TaWRu4In2 (P-3m1)

This crystal was built from TaRu2In (Fm-3m) by making a 3 + 3 superlattice of Ta and W (111) planes.

The geometry is from r2SCAN (our DFT code, 500 eV cutoff) under symmetry constraints. Values from PBEsol (our DFT code) and the machine-learned potential PET-OMat-S follow a separate relaxation.

Computing times, on virtual CPUs of a shared Intel Xeon server
Method | k-points | One run
r2SCAN (our DFT code) | 9×9×2 | 3 min on 2 CPUs
r2SCAN (VASP) | 9×9×2 | not given
PBEsol (our DFT code) | 9×9×2 | 2.1 min on 2 CPUs
r2SCAN+rVV10 (our DFT code) | 9×9×2 | 4.7 min on 8 CPUs
PET-OMat-S | n/a | under 1 s on 1 CPU
One run is the wall time to compute the 24-atom cell from scratch, at fixed geometry with those k-points, plus any analysis of its bands, orbitals and charges, which differs between methods.

The density of states is a broadened average over interpolated bands, and can be 20% or more from the value at the Fermi level itself.

The crystal is trigonal, P-3m1 (No. 164), with a = 4.461 Å, c = 21.816 Å. Its sites are Ru 2c (0, 0, 0.3763), 2c (0, 0, 0.1263), 2d (2/3, 1/3, 0.0419), 2d (1/3, 2/3, 0.4579), 2d (1/3, 2/3, 0.2108), 2d (2/3, 1/3, 0.2938); In 2d (2/3, 1/3, 0.4176), 2d (1/3, 2/3, 0.0841), 2c (0, 0, 0.2513); W 2d (1/3, 2/3, 0.3350), 1b (0, 0, 1/2); Ta 2d (2/3, 1/3, 0.1677), 1a (0, 0, 0).

Formation energy (eV/atom): r2SCAN gives −0.164, PBEsol gives −0.086, PET-OMat-S gives −0.082
Volume per atom (Å³): r2SCAN gives 15.67, PBEsol gives 15.45, PET-OMat-S gives 15.99
Bulk modulus (GPa): PET-OMat-S gives 221
Density of states within 0.4 eV of E_F (states/eV per atom): r2SCAN gives 0.78, PBEsol gives 0.77

It has no band gap in r2SCAN, and the states at the Fermi level are mainly Ru d and W d.

At 0 K, PET-OMat-S finds no imaginary vibration at the zone centre.